Relaxed structures: NbWTe4

A uniaxial stress strained NbWTe4 along [1-100]. Positive strain is tensile. The atoms and the rest of the lattice relaxed, so that the only stress is the imposed one.

NbWTe4 (P-6m2), -2% uniaxial strain along [1-100], relaxed in rev-vdW-DF2 (VASP):
{"group": "Amm2", "cell": {"a": 13.98, "b": 3.62, "c": 6.112}, "sites": [["Nb", "2a", 0, 0, 0.333], ["Te", "4c", 0.1344, 0, 0.6687], ["Te", "4c", 0.3707, 0, 0.3313], ["W", "2b", 0.5, 0, 0.6668]]}

NbWTe4 (P-6m2), +2% uniaxial strain along [1-100], other dimensions held, relaxed in rev-vdW-DF2 (VASP):
{"group": "Amm2", "cell": {"a": 13.888, "b": 3.601, "c": 6.362}, "sites": [["Nb", "2a", 0, 0, 0.667], ["Te", "4c", 0.1334, 0, 0.3354], ["Te", "4c", 0.3716, 0, 0.6647], ["W", "2b", 0.5, 0, 0.3329]]}
